Relaxed structures: Pt4Te3Se5

In Pt4Te3Se5, every Pt atom was replaced by V, Zr or Hf. Each began in the structure of Pt4Te3Se5, and the atoms and the lattice relaxed within its symmetry.

Pt4Te3Se5 (Pm), relaxed in r2SCAN (VASP):
{"group": "Pm", "cell": {"a": 5.274, "b": 3.882, "c": 13.227, "beta": 91.29}, "sites": [["Pt", "1a", 0.0042, 0, 0.1237], ["Pt", "1a", 0.4882, 0, 0.6348], ["Pt", "1b", 0.0128, 0.5, 0.8686], ["Pt", "1b", 0.4708, 0.5, 0.3741], ["Se", "1a", 0.2383, 0, 0.4604], ["Se", "1a", 0.729, 0, 0.8063], ["Se", "1b", 0.2155, 0.5, 0.6961], ["Se", "1b", 0.2665, 0.5, 0.1914], ["Se", "1b", 0.7818, 0.5, 0.0354], ["Te", "1a", 0.2851, 0, 0.9544], ["Te", "1a", 0.7627, 0, 0.306], ["Te", "1b", 0.7451, 0.5, 0.5487]]}

V4Te3Se5 (Pm), relaxed in PBEsol (VASP):
{"group": "Pm", "cell": {"a": 5.887, "b": 3.341, "c": 12.074, "beta": 91.99}, "sites": [["Se", "1a", 0.2178, 0, 0.4549], ["Se", "1a", 0.7386, 0, 0.7942], ["Se", "1b", 0.233, 0.5, 0.7067], ["Se", "1b", 0.2508, 0.5, 0.2089], ["Se", "1b", 0.745, 0.5, 0.0412], ["Te", "1a", 0.3091, 0, 0.9525], ["Te", "1a", 0.7628, 0, 0.2918], ["Te", "1b", 0.7845, 0.5, 0.5509], ["V", "1a", 0.0199, 0, 0.1098], ["V", "1a", 0.472, 0, 0.6194], ["V", "1b", 0.4796, 0.5, 0.3864], ["V", "1b", 0.9869, 0.5, 0.8833]]}

Zr4Te3Se5 (Pm), relaxed in PBEsol (VASP):
{"group": "Pm", "cell": {"a": 6.264, "b": 3.787, "c": 13.402, "beta": 91.51}, "sites": [["Se", "1a", 0.2342, 0, 0.4574], ["Se", "1a", 0.7445, 0, 0.7919], ["Se", "1b", 0.2406, 0.5, 0.7087], ["Se", "1b", 0.2451, 0.5, 0.209], ["Se", "1b", 0.7626, 0.5, 0.0402], ["Te", "1a", 0.2935, 0, 0.9517], ["Te", "1a", 0.7532, 0, 0.2919], ["Te", "1b", 0.7708, 0.5, 0.55], ["Zr", "1a", 0.0211, 0, 0.1173], ["Zr", "1a", 0.4701, 0, 0.6262], ["Zr", "1b", 0.4809, 0.5, 0.3818], ["Zr", "1b", 0.9835, 0.5, 0.8739]]}

Hf4Te3Se5 (Pm), relaxed in PBEsol (VASP):
{"group": "Pm", "cell": {"a": 6.275, "b": 3.78, "c": 13.246, "beta": 91.59}, "sites": [["Hf", "1a", 0.0161, 0, 0.1182], ["Hf", "1a", 0.4744, 0, 0.6273], ["Hf", "1b", 0.4781, 0.5, 0.3807], ["Hf", "1b", 0.9879, 0.5, 0.8728], ["Se", "1a", 0.2385, 0, 0.4582], ["Se", "1a", 0.7521, 0, 0.7916], ["Se", "1b", 0.2364, 0.5, 0.2102], ["Se", "1b", 0.2478, 0.5, 0.709], ["Se", "1b", 0.7653, 0.5, 0.0387], ["Te", "1a", 0.2905, 0, 0.9533], ["Te", "1a", 0.7452, 0, 0.2906], ["Te", "1b", 0.7677, 0.5, 0.5493]]}

Hf4Te3Se5 (Pm), held on the lattice of Pt4Te3Se5, relaxed in r2SCAN (VASP):
{"group": "Pm", "cell": {"a": 5.273, "b": 3.882, "c": 13.227, "beta": 91.28}, "sites": [["Hf", "1a", 0.0192, 0, 0.1162], ["Hf", "1a", 0.4673, 0, 0.6247], ["Hf", "1b", 0.4717, 0.5, 0.3821], ["Hf", "1b", 0.9786, 0.5, 0.8788], ["Se", "1a", 0.21, 0, 0.4547], ["Se", "1a", 0.7427, 0, 0.7894], ["Se", "1b", 0.2363, 0.5, 0.712], ["Se", "1b", 0.27, 0.5, 0.2012], ["Se", "1b", 0.7351, 0.5, 0.0468], ["Te", "1a", 0.3136, 0, 0.9488], ["Te", "1a", 0.766, 0, 0.2951], ["Te", "1b", 0.7897, 0.5, 0.5503]]}

Hf4Te3Se5 (Pm), held on the lattice of Pt4Te3Se5, relaxed in PBEsol (VASP):
{"group": "Pm", "cell": {"a": 5.005, "b": 3.889, "c": 13.297, "beta": 91.1}, "sites": [["Hf", "1a", 0.0365, 0, 0.1119], ["Hf", "1a", 0.4455, 0, 0.6193], ["Hf", "1b", 0.4856, 0.5, 0.3874], ["Hf", "1b", 0.9591, 0.5, 0.8832], ["Se", "1a", 0.199, 0, 0.4444], ["Se", "1a", 0.7448, 0, 0.7802], ["Se", "1b", 0.2392, 0.5, 0.7204], ["Se", "1b", 0.2709, 0.5, 0.2088], ["Se", "1b", 0.7287, 0.5, 0.057], ["Te", "1a", 0.3228, 0, 0.9408], ["Te", "1a", 0.7692, 0, 0.2894], ["Te", "1b", 0.7986, 0.5, 0.5572]]}
